Crystal record: Pb2ErSbO6 (Fm-3m)

This crystal was derived from Ba2ErNbO6 (Fm-3m) by replacing Ba by Pb, then replacing Nb by Sb.

How was it computed?
VASP relaxed the cell in PBEsol, with PBE PAW potentials (O, Sb, Er, Pb_d), a 520 eV cutoff, Gaussian smearing of 0.1 eV. A copy was also relaxed with the machine-learned potential MACE-MPA-0.

Computing times, on virtual CPUs of a shared Intel Xeon server
Method | k-points | One run
PBEsol (VASP) | 6×6×6 | 5 min on 16 CPUs
mBEEF (VASP) | 6×6×6 | 13 min on 16 CPUs
MACE-MPA-0 | n/a | under 1 s on 1 CPU
One run is the wall time to compute the 10-atom cell from scratch, at fixed geometry with those k-points, plus any analysis of its bands, orbitals and charges, which differs between methods.

A machine-learned potential finds that this structure, once disturbed, distorts and gains at least 39 meV per atom. PBEsol often misses the gap of magnetic compounds like this one. PBEsol: Without U the 4f levels lie too near the Fermi level. The spins were started parallel, and another order may lie lower.

Where are the atoms?
The crystal is cubic, Fm-3m (No. 225), with a = 8.295 Å. Its sites are O 24e (0, 0, 0.262); Sb 4b (0, 0, 1/2); Pb 8c (1/4, 1/4, 1/4); Er 4a (0, 0, 0). Er has 6 O at 2.17 Å; Sb has 6 O at 1.98 Å.

What does the calculation predict?
Property | PBEsol | MACE-MPA-0
Formation energy (eV/atom) | −1.844 | −2.022
Spin moment per atom (μB) | 0.30 | n/a
Volume per atom (Å³) | 14.27 | 14.68

It has no band gap in PBEsol.

What is known of its stability?
At 0 K, MACE-MPA-0 finds it unstable, with imaginary vibration at the zone centre (down to 166i cm⁻¹).